Relaxed structures from a DFT study of Mg on Zr's site in ZrO2 (Pca21)

They can include metastable forms and reference structures, such as a clean host or a free molecule. Learned potentials proposed many of the starting structures, and made any amorphous part.

A periodic cell (MgO64Zr31, charge +1, net moment 1 μB), relaxed in HSE06:
96
Lattice="10.5722 0 0 5.2861 -10.1442 0 5.2861 0 -10.1948" pbc="T T T"
Zr 16.038 -8.959 -10.174
O 14.668 -10 -8.878
O 17.293 -5.304 -8.905
O 11.963 -5.247 -8.904
O 9.338 -4.903 -8.901
O 14.617 -4.888 -8.911
O 12.21 -0.064 -8.908
O 5.361 -0.01 -8.932
O 6.777 -0.26 -8.776
O 11.393 -7.873 -8.462
O 11.332 -2.802 -8.46
O 8.74 -7.385 -8.424
O 13.839 -7.275 -8.388
O 5.995 -2.963 -8.436
O 8.649 -2.235 -8.442
O 14.004 -2.136 -8.364
O 16.518 -7.911 -8.346
Zr 7.738 -3.892 -7.684
Zr 13.038 -3.851 -7.651
Zr 10.361 -6.171 -7.61
Zr 15.664 -6.213 -7.633
Zr 10.386 -1.224 -7.605
Zr 13.131 -8.925 -7.514
Zr 18.246 -8.85 -7.503
Zr 5.28 -1.433 -7.358
O 9.084 -10.041 -6.504
O 11.744 -5.192 -6.365
O 9.097 -4.89 -6.36
O 14.393 -4.873 -6.355
O 14.387 -9.985 -6.285
O 6.474 -5.228 -6.35
O 6.475 -0.084 -6.285
O 11.688 -0.135 -6.337
O 7.015 -2.695 -6.029
O 9.806 -7.296 -5.898
O 15.09 -7.285 -5.876
O 12.429 -2.81 -5.891
O 9.765 -2.246 -5.885
O 7.148 -7.907 -5.776
O 12.459 -7.874 -5.847
O 4.47 -2.257 -5.693
Zr 13.363 -6.236 -5.071
Zr 10.723 -3.858 -5.058
Zr 13.312 -1.153 -5.098
Zr 10.717 -8.906 -5.05
Zr 15.956 -8.939 -5.021
Zr 8.095 -6.239 -5.05
Zr 5.432 -3.941 -5.032
Zr 8.062 -1.2 -5.031
O 9.354 -9.973 -3.875
O 6.741 -5.22 -3.82
O 12.006 -5.222 -3.817
O 9.375 -4.916 -3.815
O 14.644 -4.909 -3.793
O 6.723 -0.164 -3.771
O 11.992 -0.148 -3.814
O 14.648 -9.992 -3.736
O 5.996 -7.926 -3.292
O 11.3 -7.938 -3.288
O 8.679 -7.297 -3.326
O 13.924 -7.317 -3.34
O 6.024 -2.85 -3.322
O 11.287 -2.835 -3.305
O 8.647 -2.251 -3.343
O 3.323 -2.171 -3.254
Zr 5.116 -1.169 -2.579
Zr 7.753 -8.958 -2.528
Zr 13.076 -8.981 -2.473
Zr 5.086 -6.298 -2.491
Zr 10.413 -6.282 -2.525
Zr 7.776 -3.894 -2.542
Zr 13.04 -3.863 -2.536
Zr 10.437 -1.171 -2.451
O 9.173 -9.946 -1.281
O 11.776 -5.262 -1.276
O 6.462 -5.217 -1.272
O 3.825 -4.862 -1.25
O 9.113 -4.935 -1.281
O 1.289 -0.226 -1.261
O 14.36 -10.049 -1.168
O 6.46 -0.206 -1.242
O 7.218 -7.86 -0.852
O 12.448 -7.936 -0.751
O 4.476 -7.254 -0.825
O 7.175 -2.884 -0.766
O 9.799 -2.304 -0.793
O 4.551 -2.215 -0.787
O 9.855 -7.279 -0.712
O 1.895 -2.882 -0.742
Mg 5.521 -8.812 -0.243
Zr 2.842 -1.21 -0.085
Zr 8.054 -6.272 -0.024
Zr 13.398 -6.298 -0.021
Zr 5.41 -3.897 -0.019
Zr 10.723 -3.935 -0.018
Zr 8.064 -1.291 -0.005

A periodic cell (MgO64Zr31), relaxed in HSE06:
96
Lattice="10.5722 0 0 5.2861 -10.1442 0 5.2861 0 -10.1948" pbc="T T T"
Zr 13.4 -6.142 -10.151
Zr 10.716 -3.879 -10.175
Zr 16.001 -3.835 -10.169
Zr 13.367 -1.157 -10.188
Zr 18.519 -6.192 -10.086
Mg 10.763 -9.206 -10.004
O 14.647 -9.964 -8.942
O 19.886 -10.012 -8.897
O 11.993 -5.236 -8.897
O 17.258 -5.213 -8.868
O 9.333 -4.882 -8.906
O 14.634 -4.891 -8.9
O 6.737 -0.225 -8.873
O 11.976 -0.162 -8.932
O 8.678 -7.284 -8.458
O 16.597 -7.89 -8.445
O 13.93 -7.273 -8.416
O 5.991 -2.865 -8.357
O 11.278 -2.866 -8.392
O 8.645 -2.197 -8.379
O 13.922 -2.227 -8.372
O 11.309 -7.951 -8.216
Zr 18.363 -8.979 -7.691
Zr 10.389 -1.181 -7.657
Zr 13.01 -8.942 -7.637
Zr 10.408 -6.285 -7.627
Zr 15.67 -6.268 -7.61
Zr 13.029 -3.867 -7.605
Zr 7.771 -3.845 -7.597
Zr 5.111 -1.164 -7.648
O 9.134 -9.961 -6.36
O 14.428 -9.976 -6.384
O 11.791 -0.185 -6.4
O 11.755 -5.251 -6.329
O 6.461 -5.236 -6.348
O 9.1 -4.912 -6.341
O 14.393 -4.906 -6.349
O 6.487 -0.176 -6.342
O 7.211 -7.929 -5.926
O 15.127 -7.276 -5.851
O 9.846 -7.276 -5.81
O 7.208 -2.857 -5.814
O 12.478 -2.874 -5.82
O 4.552 -2.202 -5.834
O 9.849 -2.217 -5.847
O 12.524 -7.96 -5.748
Zr 10.741 -8.954 -5.084
Zr 16.029 -8.968 -5.149
Zr 8.08 -6.293 -5.089
Zr 13.372 -6.262 -5.051
Zr 5.438 -3.864 -5.101
Zr 10.717 -3.882 -5.057
Zr 8.102 -1.166 -5.089
Zr 13.385 -1.2 -5.112
O 11.999 -0.183 -3.862
O 9.348 -9.981 -3.817
O 14.668 -9.955 -3.845
O 12.02 -5.252 -3.776
O 6.727 -5.229 -3.813
O 9.364 -4.911 -3.796
O 14.665 -4.877 -3.808
O 6.72 -0.179 -3.808
O 6.08 -7.911 -3.441
O 11.29 -7.931 -3.265
O 8.644 -7.298 -3.286
O 6 -2.854 -3.292
O 3.346 -2.217 -3.286
O 8.661 -2.2 -3.304
O 14.014 -7.281 -3.232
O 11.297 -2.881 -3.246
Zr 7.731 -9.027 -2.608
Zr 13.069 -8.964 -2.551
Zr 5.23 -6.24 -2.631
Zr 10.378 -6.271 -2.539
Zr 13.049 -3.898 -2.509
Zr 7.763 -3.838 -2.537
Zr 5.112 -1.19 -2.542
Zr 10.409 -1.145 -2.515
O 14.335 -10.045 -1.331
O 9.103 -9.941 -1.27
O 6.496 -5.171 -1.278
O 1.267 -0.206 -1.304
O 6.435 -0.136 -1.269
O 11.715 -5.247 -1.224
O 3.847 -5.138 -1.246
O 9.125 -4.853 -1.246
O 5.488 -7.523 -0.862
O 6.944 -7.747 -0.847
O 4.532 -2.246 -0.776
O 12.579 -7.909 -0.736
O 9.738 -7.296 -0.75
O 1.948 -2.921 -0.696
O 7.196 -2.835 -0.74
O 9.866 -2.183 -0.719
Zr 10.715 -8.949 -0.001
Zr 2.773 -1.161 -0.005

A periodic cell (MgO64Zr31, charge -1, net moment 1 μB), relaxed in HSE06:
96
Lattice="10.5722 0 0 5.2861 -10.1442 0 5.2861 0 -10.1948" pbc="T T T"
Zr 16.016 -8.966 -10.191
Zr 13.355 -6.287 -10.185
Zr 10.728 -3.872 -10.188
Zr 16.001 -3.877 -10.173
Zr 18.618 -6.221 -10.142
Mg 10.849 -9.016 -10.044
O 14.653 -9.97 -8.936
O 19.917 -9.977 -8.937
O 12.02 -5.24 -8.911
O 17.293 -5.236 -8.896
O 9.372 -4.903 -8.923
O 14.665 -4.905 -8.9
O 6.748 -0.207 -8.873
O 11.996 -0.179 -8.935
O 16.59 -7.933 -8.4
O 13.95 -7.286 -8.384
O 8.639 -7.244 -8.361
O 6.002 -2.866 -8.373
O 11.294 -2.87 -8.386
O 8.658 -2.21 -8.38
O 13.941 -2.215 -8.388
O 11.316 -7.919 -8.264
Zr 18.373 -8.972 -7.69
Zr 10.405 -1.184 -7.66
Zr 5.121 -1.143 -7.681
Zr 13.021 -8.953 -7.641
Zr 10.419 -6.273 -7.624
Zr 15.692 -6.266 -7.63
Zr 7.769 -3.864 -7.625
Zr 13.057 -3.881 -7.639
O 9.145 -9.955 -6.374
O 14.437 -9.971 -6.387
O 6.48 -5.236 -6.359
O 9.123 -4.891 -6.352
O 14.411 -4.899 -6.36
O 6.491 -0.173 -6.351
O 11.798 -0.18 -6.394
O 11.778 -5.244 -6.346
O 7.223 -7.938 -5.866
O 12.525 -7.956 -5.769
O 9.868 -7.261 -5.795
O 15.145 -7.266 -5.828
O 7.216 -2.861 -5.831
O 12.5 -2.867 -5.827
O 4.564 -2.191 -5.84
O 9.865 -2.202 -5.847
Zr 10.739 -8.959 -5.082
Zr 16.044 -8.964 -5.127
Zr 8.095 -6.274 -5.088
Zr 13.377 -6.256 -5.078
Zr 5.447 -3.856 -5.108
Zr 10.736 -3.874 -5.073
Zr 8.109 -1.177 -5.1
Zr 13.387 -1.178 -5.099
O 14.663 -9.957 -3.851
O 9.372 -9.983 -3.822
O 6.733 -5.23 -3.816
O 12.021 -5.244 -3.799
O 9.375 -4.902 -3.81
O 14.666 -4.889 -3.828
O 6.728 -0.186 -3.818
O 12.005 -0.154 -3.84
O 6.01 -7.909 -3.346
O 11.286 -7.946 -3.265
O 8.642 -7.28 -3.278
O 5.996 -2.865 -3.29
O 11.29 -2.867 -3.268
O 3.351 -2.21 -3.288
O 8.652 -2.22 -3.319
O 13.954 -7.264 -3.244
Zr 13.066 -8.98 -2.559
Zr 5.148 -6.234 -2.611
Zr 7.71 -8.954 -2.499
Zr 10.394 -6.268 -2.542
Zr 7.769 -3.861 -2.537
Zr 13.04 -3.879 -2.521
Zr 5.111 -1.185 -2.545
Zr 10.421 -1.143 -2.517
O 14.337 -10.07 -1.36
O 9.131 -9.956 -1.27
O 6.436 -5.25 -1.264
O 3.831 -4.96 -1.267
O 9.097 -4.917 -1.263
O 1.254 -0.238 -1.288
O 6.455 -0.146 -1.278
O 11.745 -5.247 -1.248
O 7.181 -7.89 -0.768
O 4.551 -2.212 -0.753
O 12.591 -7.933 -0.727
O 4.577 -7.4 -0.749
O 9.875 -7.279 -0.729
O 1.936 -2.905 -0.707
O 7.199 -2.861 -0.747
O 9.852 -2.228 -0.743
Zr 2.77 -1.163 -0.009
Zr 8.11 -1.161 -0.003

A periodic cell (MgO64Zr31, charge -2), relaxed in HSE06:
96
Lattice="10.5722 0 0 5.2861 -10.1442 0 5.2861 0 -10.1948" pbc="T T T"
Zr 10.728 -3.867 -10.189
Zr 16.03 -3.898 -10.182
Mg 10.766 -8.899 -10.103
O 14.636 -9.971 -8.929
O 19.906 -9.963 -8.935
O 17.3 -5.253 -8.909
O 12.021 -5.234 -8.914
O 9.377 -4.897 -8.912
O 14.662 -4.895 -8.904
O 6.731 -0.202 -8.877
O 11.984 -0.188 -8.933
O 16.578 -7.955 -8.381
O 8.639 -7.256 -8.352
O 13.948 -7.279 -8.392
O 6.002 -2.871 -8.378
O 11.293 -2.869 -8.373
O 8.651 -2.216 -8.38
O 13.938 -2.209 -8.375
O 11.318 -7.913 -8.274
Zr 13.011 -8.953 -7.658
Zr 18.364 -8.979 -7.686
Zr 15.703 -6.264 -7.651
Zr 10.392 -1.184 -7.661
Zr 5.123 -1.138 -7.693
Zr 10.42 -6.274 -7.633
Zr 7.761 -3.888 -7.643
Zr 13.059 -3.883 -7.639
O 9.145 -9.963 -6.372
O 14.426 -9.977 -6.383
O 6.482 -5.246 -6.36
O 11.781 -5.243 -6.357
O 9.124 -4.894 -6.352
O 14.421 -4.9 -6.361
O 6.487 -0.174 -6.35
O 11.794 -0.184 -6.393
O 7.23 -7.946 -5.851
O 12.524 -7.957 -5.784
O 9.872 -7.262 -5.798
O 15.149 -7.277 -5.847
O 7.218 -2.869 -5.83
O 12.508 -2.873 -5.821
O 4.576 -2.202 -5.835
O 9.867 -2.204 -5.843
Zr 10.745 -8.952 -5.081
Zr 16.04 -8.964 -5.122
Zr 8.092 -6.27 -5.079
Zr 13.396 -6.263 -5.079
Zr 5.452 -3.882 -5.081
Zr 10.74 -3.88 -5.08
Zr 8.105 -1.188 -5.093
Zr 13.397 -1.185 -5.099
O 9.378 -9.985 -3.825
O 14.672 -9.968 -3.845
O 6.755 -5.224 -3.815
O 12.021 -5.246 -3.814
O 9.388 -4.905 -3.81
O 14.671 -4.915 -3.804
O 6.739 -0.176 -3.812
O 12.013 -0.165 -3.845
O 6.002 -7.927 -3.337
O 11.278 -7.949 -3.268
O 8.646 -7.281 -3.282
O 13.921 -7.281 -3.286
O 5.998 -2.857 -3.282
O 11.289 -2.868 -3.275
O 3.358 -2.209 -3.287
O 8.652 -2.221 -3.314
Zr 7.713 -8.952 -2.502
Zr 13.066 -8.97 -2.53
Zr 5.112 -6.312 -2.475
Zr 10.401 -6.27 -2.538
Zr 7.77 -3.875 -2.536
Zr 13.047 -3.885 -2.534
Zr 5.115 -1.181 -2.537
Zr 10.424 -1.151 -2.508
O 14.34 -10.07 -1.349
O 9.133 -9.953 -1.272
O 11.776 -5.256 -1.272
O 6.473 -5.215 -1.265
O 3.842 -4.871 -1.26
O 9.119 -4.91 -1.267
O 1.243 -0.218 -1.292
O 6.457 -0.167 -1.272
O 7.214 -7.89 -0.787
O 4.529 -7.268 -0.754
O 12.487 -7.96 -0.723
O 9.867 -7.265 -0.726
O 1.93 -2.887 -0.721
O 7.202 -2.854 -0.74
O 4.556 -2.188 -0.733
O 9.855 -2.239 -0.735
Zr 10.723 -8.958 -0.003
Zr 8.067 -6.285 -0.002
Zr 13.43 -6.296 -0.001
Zr 8.115 -1.163 0
Zr 2.752 -1.148 -0.007

A periodic cell (MgO64Zr31, charge +2, net moment 2 μB), relaxed in DD-RSH-CAM:
96
Lattice="10.5722 0 0 5.2861 -10.1442 0 5.2861 0 -10.1948" pbc="T T T"
Zr 18.682 -6.327 -10.188
Zr 13.269 -6.181 -10.163
Zr 10.663 -3.874 -10.193
Zr 16.127 -9.114 -10.105
O 14.718 -10.049 -8.85
O 17.304 -5.293 -8.904
O 11.959 -5.205 -8.872
O 9.347 -4.921 -8.895
O 14.631 -4.91 -8.922
O 5.417 -0.007 -8.926
O 12.279 -0.039 -8.925
O 6.825 -0.211 -8.773
O 11.405 -7.838 -8.469
O 6.015 -2.933 -8.468
O 11.342 -2.77 -8.48
O 8.661 -2.273 -8.476
O 16.537 -7.903 -8.385
O 8.746 -7.392 -8.432
O 13.842 -7.275 -8.409
O 14.025 -2.153 -8.387
Zr 7.723 -3.892 -7.681
Zr 10.341 -6.161 -7.574
Zr 15.657 -6.236 -7.625
Zr 13.038 -3.817 -7.623
Zr 13.144 -8.901 -7.483
Zr 18.258 -8.832 -7.478
Zr 10.365 -1.266 -7.55
Zr 5.298 -1.432 -7.349
O 9.066 -10.055 -6.501
O 9.051 -4.914 -6.359
O 14.358 -4.899 -6.356
O 14.355 -10.007 -6.261
O 6.431 -5.211 -6.34
O 11.708 -5.16 -6.346
O 6.452 -0.067 -6.27
O 11.665 -0.11 -6.347
O 6.983 -2.667 -6.056
O 12.428 -7.846 -5.869
O 9.776 -7.31 -5.902
O 15.05 -7.33 -5.916
O 12.385 -2.762 -5.928
O 9.711 -2.274 -5.892
O 7.119 -7.881 -5.785
O 4.435 -2.289 -5.738
Zr 13.365 -6.246 -5.063
Zr 10.714 -3.829 -5.051
Zr 13.315 -1.149 -5.101
Zr 10.718 -8.889 -5.034
Zr 15.946 -8.943 -5.008
Zr 8.067 -6.242 -5.038
Zr 5.415 -3.933 -5.023
Zr 8.027 -1.2 -5.007
O 9.363 -9.98 -3.864
O 6.757 -5.198 -3.803
O 12.014 -5.204 -3.81
O 9.386 -4.909 -3.837
O 14.655 -4.93 -3.787
O 12.008 -0.132 -3.823
O 14.665 -10.008 -3.722
O 6.736 -0.13 -3.748
O 13.951 -7.343 -3.366
O 6.041 -2.82 -3.356
O 8.654 -2.269 -3.353
O 6.028 -7.912 -3.292
O 11.326 -7.892 -3.317
O 8.721 -7.302 -3.329
O 11.305 -2.818 -3.326
O 3.344 -2.19 -3.287
Zr 10.444 -6.218 -2.624
Zr 5.121 -1.173 -2.579
Zr 7.774 -8.958 -2.541
Zr 13.093 -8.975 -2.456
Zr 5.083 -6.309 -2.481
Zr 7.772 -3.882 -2.525
Zr 13.052 -3.845 -2.52
Zr 10.444 -1.171 -2.442
O 9.202 -9.93 -1.26
O 11.721 -5.28 -1.265
O 9.091 -4.99 -1.29
O 1.297 -0.186 -1.265
O 14.363 -10.073 -1.169
O 6.415 -5.209 -1.239
O 3.786 -4.899 -1.238
O 6.49 -0.257 -1.228
O 12.388 -7.93 -0.761
O 7.329 -7.826 -0.85
O 4.47 -7.303 -0.842
O 7.163 -2.902 -0.771
O 12.457 -2.86 -0.772
O 9.792 -2.335 -0.825
O 4.524 -2.226 -0.822
O 9.834 -7.349 -0.723
Mg 5.568 -8.812 -0.234
Zr 2.843 -1.209 -0.07
Zr 10.725 -3.935 -0.006
Zr 8.088 -1.33 -0.015

A periodic cell (MgO64Zr31, charge +1, net moment 1 μB), relaxed in DD-RSH-CAM:
96
Lattice="10.5722 0 0 5.2861 -10.1442 0 5.2861 0 -10.1948" pbc="T T T"
Zr 16.039 -8.956 -10.161
Zr 18.676 -6.306 -10.191
Zr 13.339 -1.301 -10.189
O 14.701 -10.021 -8.871
O 17.309 -5.281 -8.898
O 11.984 -5.23 -8.893
O 9.359 -4.913 -8.892
O 14.639 -4.905 -8.904
O 5.396 -0.015 -8.926
O 12.248 -0.036 -8.914
O 6.807 -0.225 -8.772
O 11.394 -7.854 -8.458
O 6.019 -2.932 -8.461
O 11.349 -2.776 -8.486
O 8.665 -2.256 -8.465
O 16.536 -7.891 -8.372
O 8.739 -7.39 -8.432
O 13.859 -7.295 -8.415
O 14.023 -2.155 -8.388
Zr 7.739 -3.888 -7.676
Zr 10.358 -6.166 -7.589
Zr 15.667 -6.223 -7.621
Zr 13.04 -3.84 -7.64
Zr 10.384 -1.24 -7.59
Zr 13.141 -8.911 -7.491
Zr 18.246 -8.841 -7.493
Zr 5.289 -1.435 -7.346
O 9.062 -10.059 -6.507
O 11.714 -5.166 -6.354
O 9.071 -4.917 -6.355
O 14.366 -10.005 -6.277
O 6.439 -5.204 -6.346
O 14.361 -4.899 -6.347
O 6.453 -0.066 -6.278
O 11.667 -0.116 -6.343
O 7.003 -2.673 -6.052
O 12.446 -7.852 -5.862
O 9.794 -7.317 -5.909
O 15.062 -7.322 -5.91
O 12.406 -2.78 -5.918
O 9.746 -2.268 -5.905
O 7.124 -7.884 -5.795
O 4.446 -2.289 -5.726
Zr 13.312 -1.157 -5.094
Zr 10.721 -8.893 -5.033
Zr 15.952 -8.94 -5.013
Zr 8.089 -6.253 -5.037
Zr 13.364 -6.243 -5.047
Zr 5.425 -3.937 -5.016
Zr 10.718 -3.847 -5.037
Zr 8.051 -1.206 -5.02
O 9.383 -9.993 -3.871
O 6.773 -5.2 -3.813
O 12.035 -5.197 -3.805
O 9.403 -4.941 -3.807
O 14.672 -4.934 -3.778
O 6.749 -0.145 -3.76
O 12.016 -0.125 -3.814
O 14.673 -10.014 -3.727
O 13.945 -7.343 -3.357
O 8.663 -2.281 -3.37
O 6.013 -7.908 -3.312
O 11.321 -7.912 -3.308
O 8.695 -7.323 -3.344
O 6.042 -2.826 -3.35
O 11.302 -2.813 -3.321
O 3.344 -2.195 -3.287
Zr 5.126 -1.175 -2.568
Zr 7.757 -8.954 -2.517
Zr 13.083 -8.981 -2.457
Zr 5.092 -6.313 -2.471
Zr 10.414 -6.29 -2.504
Zr 7.782 -3.89 -2.529
Zr 13.05 -3.855 -2.519
Zr 10.437 -1.178 -2.433
O 9.15 -9.965 -1.277
O 6.434 -5.202 -1.264
O 11.751 -5.241 -1.27
O 9.089 -4.955 -1.272
O 1.268 -0.203 -1.256
O 14.343 -10.07 -1.162
O 3.805 -4.887 -1.235
O 6.439 -0.189 -1.234
O 7.191 -7.84 -0.87
O 12.437 -7.917 -0.768
O 4.457 -7.288 -0.835
O 7.15 -2.863 -0.793
O 12.448 -2.855 -0.767
O 9.783 -2.326 -0.811
O 4.528 -2.236 -0.812
O 9.836 -7.304 -0.733
Mg 5.529 -8.81 -0.224
Zr 2.841 -1.216 -0.074
Zr 8.05 -6.275 -0.013
Zr 5.404 -3.889 -0.005
Zr 10.717 -3.93 -0.006

A periodic cell (MgO64Zr31), relaxed in DD-RSH-CAM:
96
Lattice="10.5722 0 0 5.2861 -10.1442 0 5.2861 0 -10.1948" pbc="T T T"
Zr 15.995 -8.945 -10.179
Zr 10.715 -3.871 -10.158
Zr 15.997 -3.83 -10.153
Zr 8.049 -1.167 -10.188
Zr 13.366 -1.163 -10.172
Zr 18.509 -6.197 -10.071
Zr 13.396 -6.148 -10.13
Mg 10.779 -9.188 -9.975
O 14.67 -9.983 -8.935
O 19.91 -10.025 -8.894
O 12.011 -5.215 -8.889
O 17.278 -5.192 -8.854
O 9.358 -4.902 -8.903
O 14.658 -4.913 -8.894
O 6.753 -0.199 -8.864
O 12.001 -0.14 -8.925
O 16.616 -7.866 -8.471
O 8.696 -7.306 -8.477
O 13.947 -7.298 -8.436
O 6.004 -2.84 -8.377
O 11.293 -2.841 -8.414
O 13.936 -2.252 -8.398
O 8.659 -2.219 -8.404
O 11.331 -7.925 -8.247
Zr 18.37 -8.974 -7.677
Zr 13.01 -8.932 -7.618
Zr 10.406 -6.289 -7.613
Zr 15.676 -6.274 -7.599
Zr 13.03 -3.864 -7.592
Zr 7.773 -3.838 -7.583
Zr 5.111 -1.167 -7.636
Zr 10.389 -1.188 -7.64
O 14.402 -9.996 -6.378
O 11.762 -0.166 -6.395
O 9.108 -9.982 -6.35
O 6.429 -5.213 -6.337
O 11.723 -5.232 -6.321
O 9.072 -4.93 -6.333
O 14.365 -4.927 -6.345
O 6.457 -0.151 -6.335
O 17.766 -7.905 -5.951
O 15.11 -7.303 -5.873
O 4.531 -2.225 -5.858
O 9.828 -2.243 -5.871
O 12.511 -7.94 -5.766
O 9.826 -7.299 -5.839
O 12.464 -2.851 -5.842
O 7.184 -2.831 -5.839
Zr 16.025 -8.965 -5.133
Zr 10.736 -8.945 -5.069
Zr 8.075 -6.302 -5.075
Zr 5.431 -3.857 -5.082
Zr 8.095 -1.172 -5.077
Zr 13.378 -1.207 -5.095
Zr 13.372 -6.267 -5.035
Zr 10.716 -3.874 -5.041
O 12.02 -0.164 -3.852
O 9.369 -9.995 -3.806
O 14.692 -9.98 -3.841
O 6.746 -5.219 -3.798
O 12.048 -5.234 -3.764
O 9.39 -4.932 -3.79
O 14.686 -4.895 -3.802
O 6.74 -0.161 -3.802
O 6.101 -7.89 -3.464
O 11.307 -7.908 -3.287
O 8.669 -7.327 -3.315
O 14.031 -7.304 -3.252
O 11.309 -2.86 -3.263
O 6.015 -2.832 -3.311
O 3.36 -2.237 -3.306
O 8.676 -2.226 -3.331
Zr 7.736 -9.025 -2.593
Zr 5.24 -6.242 -2.623
Zr 13.068 -8.961 -2.54
Zr 10.38 -6.276 -2.526
Zr 13.054 -3.89 -2.493
Zr 7.765 -3.834 -2.522
Zr 5.112 -1.193 -2.525
Zr 10.409 -1.153 -2.498
O 14.308 -10.072 -1.333
O 9.08 -9.961 -1.258
O 6.466 -5.147 -1.27
O 1.238 -0.188 -1.285
O 6.407 -0.114 -1.262
O 3.819 -5.162 -1.245
O 11.694 -5.232 -1.213
O 9.101 -4.872 -1.237
O 6.967 -7.731 -0.883
O 5.526 -7.549 -0.879
O 12.572 -7.891 -0.761
O 9.732 -7.314 -0.77
O 7.178 -2.806 -0.769
O 4.514 -2.268 -0.794
O 1.932 -2.902 -0.712
O 9.848 -2.206 -0.742

A periodic cell (MgO64Zr31, charge -1, net moment 1 μB), relaxed in DD-RSH-CAM:
96
Lattice="10.5722 0 0 5.2861 -10.1442 0 5.2861 0 -10.1948" pbc="T T T"
Zr 16.008 -8.957 -10.176
Zr 13.362 -6.292 -10.167
Zr 10.724 -3.865 -10.172
Zr 16.002 -3.874 -10.155
Zr 8.051 -1.163 -10.191
Zr 13.392 -1.172 -10.184
Zr 18.617 -6.232 -10.13
Mg 10.863 -9.007 -10.02
O 14.681 -9.992 -8.928
O 19.94 -9.996 -8.933
O 12.044 -5.221 -8.906
O 17.323 -5.218 -8.888
O 9.401 -4.922 -8.919
O 14.691 -4.921 -8.889
O 6.766 -0.184 -8.863
O 12.023 -0.159 -8.927
O 16.613 -7.91 -8.429
O 8.655 -7.264 -8.376
O 13.969 -7.308 -8.405
O 6.017 -2.843 -8.395
O 11.308 -2.846 -8.409
O 8.672 -2.232 -8.406
O 13.958 -2.243 -8.415
O 11.337 -7.895 -8.29
Zr 18.377 -8.963 -7.673
Zr 5.122 -1.147 -7.67
Zr 13.028 -8.943 -7.625
Zr 10.418 -6.28 -7.609
Zr 15.7 -6.275 -7.62
Zr 7.773 -3.859 -7.612
Zr 13.057 -3.876 -7.625
Zr 10.407 -1.19 -7.644
O 9.119 -9.975 -6.366
O 14.41 -9.991 -6.378
O 6.45 -5.214 -6.353
O 14.385 -4.92 -6.357
O 11.772 -0.161 -6.385
O 11.749 -5.225 -6.339
O 9.094 -4.911 -6.345
O 6.462 -0.148 -6.345
O 7.208 -7.915 -5.886
O 7.196 -2.837 -5.856
O 12.485 -2.843 -5.851
O 4.549 -2.215 -5.865
O 9.844 -2.226 -5.871
O 12.512 -7.938 -5.79
O 9.85 -7.285 -5.819
O 15.13 -7.288 -5.85
Zr 10.735 -8.953 -5.064
Zr 16.041 -8.958 -5.113
Zr 8.092 -6.28 -5.072
Zr 13.372 -6.262 -5.067
Zr 5.446 -3.852 -5.093
Zr 10.732 -3.866 -5.061
Zr 8.104 -1.182 -5.086
Zr 13.381 -1.182 -5.083
O 9.401 -10.009 -3.821
O 14.689 -9.98 -3.846
O 6.75 -5.223 -3.8
O 12.047 -5.223 -3.789
O 9.404 -4.922 -3.804
O 14.69 -4.909 -3.825
O 6.755 -0.167 -3.812
O 12.027 -0.132 -3.829
O 6.026 -7.893 -3.36
O 11.302 -7.92 -3.288
O 8.661 -7.304 -3.302
O 13.969 -7.284 -3.267
O 6.008 -2.844 -3.311
O 11.302 -2.843 -3.291
O 3.365 -2.23 -3.31
O 8.664 -2.245 -3.345
Zr 5.151 -6.237 -2.601
Zr 13.063 -8.973 -2.548
Zr 7.72 -8.945 -2.48
Zr 10.394 -6.273 -2.525
Zr 7.772 -3.859 -2.527
Zr 13.039 -3.867 -2.502
Zr 5.115 -1.188 -2.53
Zr 10.419 -1.151 -2.5
O 14.305 -10.1 -1.363
O 9.105 -9.977 -1.263
O 6.407 -5.233 -1.251
O 3.801 -4.977 -1.269
O 9.068 -4.934 -1.256
O 1.221 -0.211 -1.271
O 6.428 -0.125 -1.269
O 11.72 -5.229 -1.241
O 7.191 -7.876 -0.784
O 12.576 -7.918 -0.751
O 9.866 -7.297 -0.752
O 7.183 -2.841 -0.774
O 9.837 -2.252 -0.765
O 4.532 -2.236 -0.777
O 4.582 -7.406 -0.748
O 1.919 -2.878 -0.727
